Relaxed structures: K4AgCl5

Films of K4AgCl5 were cut with (100) or (110) faces. Each has the bulk's composition, and bare surfaces. Indices refer to the conventional cell of the ordered crystal (I4). The in-plane lattice was held at the bulk's, and all atoms relaxed.

The (110) surface of K4AgCl5 (I4), 13.5 Å film, relaxed in HSE06:
20
Lattice="7.5754 0.0017 0 -2.636 5.742 0 0 0 25.0543" pbc="T T F"
K -0.063 3.448 6.447
Cl 1.048 0.458 6.623
Cl 2.438 4.595 7.674
K 3.604 1.667 7.829
Ag 7.219 0.133 8.889
Cl 6.253 2.682 9.014
Cl 2.427 1.11 10.528
K 1.104 3.982 10.486
Cl 3.798 5.206 11.476
K 5.036 2.31 11.793
K 1.223 0.56 13.261
Cl -0.166 3.386 13.578
Cl 3.834 1.755 14.526
K 2.518 4.631 14.569
Cl -2.488 5.621 16.041
Ag -1.186 3.227 16.166
K 2.644 1.226 17.226
Cl 1.184 4.019 17.381
Cl 5.227 2.376 18.432
K 3.684 5.168 18.608

The (110) surface of K4AgCl5 (I4), 13.5 Å film, relaxed in PBEsol:
20
Lattice="7.4265 0 0 -2.5854 5.6318 0 0 0 25.0543" pbc="T T F"
Cl 1.423 0.685 6.32
K 0.318 3.6 6.479
K 3.793 1.742 7.835
Cl 2.855 4.702 7.856
Ag 0.15 0.411 8.619
Cl -1.091 2.735 8.949
Cl 2.16 0.947 10.267
K 1.218 3.935 10.461
K 4.985 2.25 11.78
Cl 3.603 5.026 11.875
Cl -0.026 3.36 13.18
K 1.177 0.502 13.275
K 2.356 4.457 14.593
Cl 4.008 1.795 14.787
Cl 4.771 5.426 16.105
Ag 5.725 2.97 16.435
K 2.341 1.075 17.22
Cl 0.707 3.716 17.198
K 3.196 4.921 18.576
Cl 4.686 2.184 18.734

The (110) surface of K4AgCl5 (I4), 13.5 Å film, relaxed in r2SCAN:
20
Lattice="7.502 0.0161 0 -2.5995 5.6624 0 0 0 25.0543" pbc="T T F"
K 0.043 3.437 6.507
Cl 1.106 0.485 6.661
K 3.658 1.68 7.84
Cl 2.539 4.588 7.793
Ag 7.353 0.169 9.027
Cl 6.228 2.723 9.059
Cl 2.309 1.065 10.478
K 1.111 3.947 10.515
Cl 3.759 5.156 11.561
K 4.967 2.29 11.774
K 1.228 0.573 13.28
Cl -0.158 3.358 13.494
K 2.485 4.578 14.539
Cl 3.889 1.791 14.577
Ag -1.318 3.044 16.028
Cl -2.522 5.562 15.996
K 2.544 1.169 17.214
Cl 1.068 3.913 17.261
Cl 5.113 2.325 18.393
K 3.568 5.055 18.547
